Orthorhombic TaCoPtAl5 from first principles

This crystal was built from TaNbNiAl5 (Pmm2; itself made from TaAl3 by substitution) by replacing Nb by Co, then replacing Ni by Pt.

Method
We optimised the atoms and lattice with plane-wave r2SCAN in our DFT code, keeping the symmetry. For comparison we relaxed it with the hybrid HSE06 (our DFT code), PBEsol (our DFT code) and the machine-learned potential MACE-MPA-0.

Computing times, on virtual CPUs of a shared AMD EPYC server
Method | k-points | One run
r2SCAN (our DFT code) | 11×10×5 | 90 s on 1 CPU
r2SCAN (VASP) | 11×10×5 | not given
PBEsol (our DFT code) | 11×10×5 | 58 s on 1 CPU
r2SCAN+rVV10 (our DFT code) | 11×10×5 | 58 s on 1 CPU
HSE06 (our DFT code) | 9×8×4 | 80 s on 4 CPUs
MACE-MPA-0 | n/a | under 1 s on 1 CPU
One run is the wall time to compute the 8-atom cell from scratch, at fixed geometry with those k-points, plus any analysis of its bands, orbitals and charges, which differs between methods.

The properties listed below are for a state with no moment on Co. HSE06 tends to make a metal's bands too wide and its moments too large, so a GGA is often nearer to measurement. The density of states is a broadened average over interpolated bands, and can be 20% or more from the value at the Fermi level itself.

Structure
The crystal is orthorhombic (Pmm2). Its primitive cell in fractional coordinates:
a, b, c = 3.681, 3.779, 8.286 Å; α, β, γ = 90°, 90°, 90°
Al 0 0 0.479
Al 0.5 0 0.2403
Al 0.5 0.5 0.0134
Al 0 0.5 0.7699
Al 0.5 0 0.7695
Pt 0 0.5 0.2349
Co 0 0 0.9788
Ta 0.5 0.5 0.5143

Properties
Property | r2SCAN | HSE06 | PBEsol | MACE-MPA-0
Formation energy (eV/atom) | −0.471 | −0.462 | −0.467 | −0.463
Volume per atom (Å³) | 14.41 | 14.40 | 14.34 | 14.43
Bulk modulus (GPa) | 158 | 156 | 155 | 160
Density of states at E_F (states/eV per atom) | 0.39 | 0.29 | 0.42 | n/a
Shear modulus (GPa) | 86 | 82 | 83 | 65
Debye temperature from elasticity (K) | 441 | 431 | 432 | 385
Highest phonon at Γ (cm⁻¹) | n/a | 413 | 404 | 359

It has no band gap in r2SCAN. It has none in HSE06 either. The force field EAM disagrees on the shear modulus, giving 35 GPa.

Stability
At 0 K, PBEsol finds no imaginary vibration at the zone centre.